Relaxed structures: LaZn2GaGe

In LaZn2GaGe, every Ga atom was replaced by Al or In. Each began in the structure of LaZn2GaGe, and the atoms and the lattice relaxed within its symmetry.

LaZn2GaGe (Imm2), relaxed in PBEsol+D3(BJ) (VASP):
{"group": "Imm2", "cell": {"a": 4.205, "b": 4.212, "c": 10.314}, "sites": [["Ga", "2b", 0, 0.5, 0.2498], ["Ge", "2a", 0, 0, 0.3949], ["La", "2a", 0, 0, 0.0006], ["Zn", "2a", 0, 0, 0.6274], ["Zn", "2b", 0, 0.5, 0.751]]}

LaZn2GaGe (Imm2), relaxed in LDA (CP2K):
{"group": "Imm2", "cell": {"a": 4.229, "b": 4.269, "c": 10.295}, "sites": [["Ga", "2b", 0, 0.5, 0.2507], ["Ge", "2a", 0, 0, 0.3942], ["La", "2a", 0, 0, 0.0005], ["Zn", "2a", 0, 0, 0.6285], ["Zn", "2b", 0, 0.5, 0.7499]]}

LaZn2AlGe (Imm2), relaxed in PBEsol (our DFT code):
{"group": "Imm2", "cell": {"a": 4.213, "b": 4.222, "c": 10.711}, "sites": [["Al", "2b", 0, 0.5, 0.2487], ["Ge", "2a", 0, 0, 0.6035], ["La", "2a", 0, 0, 0.9992], ["Zn", "2a", 0, 0, 0.3747], ["Zn", "2b", 0, 0.5, 0.7502]]}

LaZn2AlGe (Imm2), relaxed in PBEsol+D3(BJ) (VASP):
{"group": "Imm2", "cell": {"a": 4.152, "b": 4.155, "c": 10.609}, "sites": [["Al", "2b", 0, 0.5, 0.2486], ["Ge", "2a", 0, 0, 0.6035], ["La", "2a", 0, 0, 0.9989], ["Zn", "2a", 0, 0, 0.3755], ["Zn", "2b", 0, 0.5, 0.7496]]}

LaZn2AlGe (Imm2), relaxed in LDA (CP2K):
{"group": "Imm2", "cell": {"a": 4.175, "b": 4.183, "c": 10.621}, "sites": [["Al", "2b", 0, 0.5, 0.2488], ["Ge", "2a", 0, 0, 0.604], ["La", "2a", 0, 0, 0.9986], ["Zn", "2a", 0, 0, 0.3746], ["Zn", "2b", 0, 0.5, 0.7503]]}

LaZn2InGe (Imm2), relaxed in PBEsol (our DFT code):
{"group": "Imm2", "cell": {"a": 4.282, "b": 4.352, "c": 11.049}, "sites": [["Ge", "2a", 0, 0, 0.5959], ["In", "2b", 0, 0.5, 0.2504], ["La", "2a", 0, 0, 0.0013], ["Zn", "2a", 0, 0, 0.3778], ["Zn", "2b", 0, 0.5, 0.7508]]}

LaZn2InGe (Imm2), relaxed in PBEsol+D3(BJ) (VASP):
{"group": "Imm2", "cell": {"a": 4.217, "b": 4.28, "c": 10.935}, "sites": [["Ge", "2a", 0, 0, 0.5963], ["In", "2b", 0, 0.5, 0.2504], ["La", "2a", 0, 0, 0.0008], ["Zn", "2a", 0, 0, 0.3788], ["Zn", "2b", 0, 0.5, 0.7499]]}

LaZn2InGe (Imm2), relaxed in LDA (CP2K):
{"group": "Imm2", "cell": {"a": 4.249, "b": 4.316, "c": 10.949}, "sites": [["Ge", "2a", 0, 0, 0.5962], ["In", "2b", 0, 0.5, 0.2501], ["La", "2a", 0, 0, 0.0006], ["Zn", "2a", 0, 0, 0.3779], ["Zn", "2b", 0, 0.5, 0.7514]]}
